Magnetic moments of Tm5Co2As (Amm2)

The starting structure is that of Er5Ga2As (Amm2), with Er replaced by Tm, and Ga replaced by Co.

VASP relaxed the atoms and the lattice in PBE, with PBE PAW potentials (Co, As, Tm_3), a 520 eV cutoff, Gaussian smearing of 0.1 eV and 4×4×4 k-points along the computed cell's own vectors. The spins are collinear and spin–orbit coupling is left out, so no moment has an orbital part. An atom's moment is the part within a sphere round it, so the atoms' moments needn't add up to the cell's.

Computing times, on virtual CPUs of a shared Intel Xeon server
Method | k-points | Work | Runs | Total CPU time
PBE (VASP) | 4×4×4 | 1 cell of 16 atoms, relaxed | 5 | 5 h
A total includes any relaxation, mostly from another method's geometry, and further runs for band edges, spin states, other properties or references, whose cells and meshes can differ.

A machine-learned potential finds that the relaxed structure, once disturbed, distorts and gains about 30 meV per atom or more. The 4f electrons of Tm are frozen in the core, as in Tm³⁺, so no computed moment includes theirs. By Hund's rules the free ion has 7 μB, from spin and orbit together, and a crystal's field can lower that. The PBE formation energy is against the pure elements, each relaxed by the same method, and has no fitted corrections. In a test on known compounds, such values lay typically 0.05 eV per atom from measured enthalpies, and over 0.18 in one case of ten. It doesn't show whether the crystal is stable against other compounds.

The crystal is orthorhombic (Amm2). Its 16-atom cell in extended XYZ format, in Å:
16
Lattice="6.2951 0 0 0 6.9863 4.0201 0 -6.9863 4.0201" pbc="T T T"
Co 3.148 0 3.264
Co 0 -2.744 1.589
Co 0 2.744 1.589
Co 0 0 4.862
As 3.148 -4.194 2.438
As 3.148 4.194 2.438
Tm 4.756 -2.235 3.986
Tm 4.756 2.235 3.986
Tm 1.539 2.235 3.986
Tm 1.539 -2.235 3.986
Tm 3.148 -1.659 1.074
Tm 3.148 1.659 1.074
Tm 3.148 0 6.004
Tm 0 -5.208 3.001
Tm 0 5.208 3.001
Tm 0 0 1.963

Spin moments in μB, without the 4f electrons of Tm, in the same order of atoms:
PBE: 0.00 0.00 0.00 0.00 0.00 0.00 0.00 0.00 0.00 0.00 0.00 0.00 0.00 0.00 0.00 0.00

Net spin moment of the 16-atom cell, without the 4f electrons of Tm: PBE gives 0.00 μB
Formation energy: PBE gives −0.439 eV/atom
Volume: PBE gives 22.10 Å³ per atom

In PBE the state given has no atom with a moment of 0.1 μB or more, and no gap or one of under 0.1 eV. Its spins started with sizes of 2.5 μB on Co. The crystal was first relaxed from a start with parallel spins, and two other patterns of signs were then tried at that geometry. Both ended with much the same moments as the first. An order that wasn't tried may lie lower. The relaxation kept the symmetry of the atoms and their starting spins. Any distortions of under 0.02 Å were then averaged out.